Relaxed structures: FeCo2Ga

In FeCo2Ga, one Fe atom in 8 was replaced by Ge, Cd or In. All runs used one cell of 32 atoms, in which the atoms and the lattice relaxed.

Ge substituting for Fe in FeCo2Ga (Fm-3m), 1 in 8, spin-polarized, relaxed in r2SCAN:
{"group": "Fm-3m", "cell": {"a": 11.357}, "sites": [["Co", "32f", 0.1247, 0.1247, 0.1247], ["Co", "32f", 0.1253, 0.1253, 0.3747], ["Fe", "4b", 0, 0, 0.5], ["Fe", "24d", 0, 0.25, 0.25], ["Ga", "8c", 0.25, 0.25, 0.25], ["Ga", "24e", 0, 0, 0.2532], ["Ge", "4a", 0, 0, 0]]}

Ge substituting for Fe in FeCo2Ga (Fm-3m), 1 in 8, spin-polarized, relaxed in PBEsol:
{"group": "Fm-3m", "cell": {"a": 11.292}, "sites": [["Co", "32f", 0.1245, 0.1245, 0.1245], ["Co", "32f", 0.1253, 0.1253, 0.3747], ["Fe", "4b", 0, 0, 0.5], ["Fe", "24d", 0, 0.25, 0.25], ["Ga", "8c", 0.25, 0.25, 0.25], ["Ga", "24e", 0, 0, 0.2537], ["Ge", "4a", 0, 0, 0]]}

Ge substituting for Fe in FeCo2Ga (Fm-3m), 1 in 8, spin-polarized, relaxed in r2SCAN+rVV10:
{"group": "Fm-3m", "cell": {"a": 11.32}, "sites": [["Co", "32f", 0.1247, 0.1247, 0.1247], ["Co", "32f", 0.1253, 0.1253, 0.3747], ["Fe", "4b", 0, 0, 0.5], ["Fe", "24d", 0, 0.25, 0.25], ["Ga", "8c", 0.25, 0.25, 0.25], ["Ga", "24e", 0, 0, 0.2531], ["Ge", "4a", 0, 0, 0]]}

Cd substituting for Fe in FeCo2Ga (Fm-3m), 1 in 8, spin-polarized, relaxed in r2SCAN:
{"group": "Fm-3m", "cell": {"a": 11.427}, "sites": [["Cd", "4a", 0, 0, 0], ["Co", "32f", 0.1249, 0.1249, 0.3751], ["Co", "32f", 0.1289, 0.1289, 0.1289], ["Fe", "4b", 0, 0, 0.5], ["Fe", "24d", 0, 0.25, 0.25], ["Ga", "8c", 0.25, 0.25, 0.25], ["Ga", "24e", 0, 0, 0.2526]]}

Cd substituting for Fe in FeCo2Ga (Fm-3m), 1 in 8, spin-polarized, relaxed in PBEsol:
{"group": "Fm-3m", "cell": {"a": 11.335}, "sites": [["Cd", "4a", 0, 0, 0], ["Co", "32f", 0.1248, 0.1248, 0.3752], ["Co", "32f", 0.1298, 0.1298, 0.1298], ["Fe", "4b", 0, 0, 0.5], ["Fe", "24d", 0, 0.25, 0.25], ["Ga", "8c", 0.25, 0.25, 0.25], ["Ga", "24e", 0, 0, 0.2513]]}

Cd substituting for Fe in FeCo2Ga (Fm-3m), 1 in 8, spin-polarized, relaxed in r2SCAN+rVV10:
{"group": "Fm-3m", "cell": {"a": 11.387}, "sites": [["Cd", "4a", 0, 0, 0], ["Co", "32f", 0.1249, 0.1249, 0.3751], ["Co", "32f", 0.1288, 0.1288, 0.1288], ["Fe", "4b", 0, 0, 0.5], ["Fe", "24d", 0, 0.25, 0.25], ["Ga", "8c", 0.25, 0.25, 0.25], ["Ga", "24e", 0, 0, 0.2524]]}

In substituting for Fe in FeCo2Ga (Fm-3m), 1 in 8, spin-polarized, relaxed in r2SCAN:
{"group": "Fm-3m", "cell": {"a": 11.425}, "sites": [["Co", "32f", 0.125, 0.125, 0.375], ["Co", "32f", 0.129, 0.129, 0.129], ["Fe", "4b", 0, 0, 0.5], ["Fe", "24d", 0, 0.25, 0.25], ["Ga", "8c", 0.25, 0.25, 0.25], ["Ga", "24e", 0, 0, 0.2528], ["In", "4a", 0, 0, 0]]}

In substituting for Fe in FeCo2Ga (Fm-3m), 1 in 8, spin-polarized, relaxed in PBEsol:
{"group": "Fm-3m", "cell": {"a": 11.349}, "sites": [["Co", "32f", 0.1251, 0.1251, 0.3749], ["Co", "32f", 0.1291, 0.1291, 0.1291], ["Fe", "4b", 0, 0, 0.5], ["Fe", "24d", 0, 0.25, 0.25], ["Ga", "8c", 0.25, 0.25, 0.25], ["Ga", "24e", 0, 0, 0.2531], ["In", "4a", 0, 0, 0]]}

In substituting for Fe in FeCo2Ga (Fm-3m), 1 in 8, spin-polarized, relaxed in r2SCAN+rVV10:
{"group": "Fm-3m", "cell": {"a": 11.386}, "sites": [["Co", "32f", 0.125, 0.125, 0.375], ["Co", "32f", 0.129, 0.129, 0.129], ["Fe", "4b", 0, 0, 0.5], ["Fe", "24d", 0, 0.25, 0.25], ["Ga", "8c", 0.25, 0.25, 0.25], ["Ga", "24e", 0, 0, 0.2527], ["In", "4a", 0, 0, 0]]}
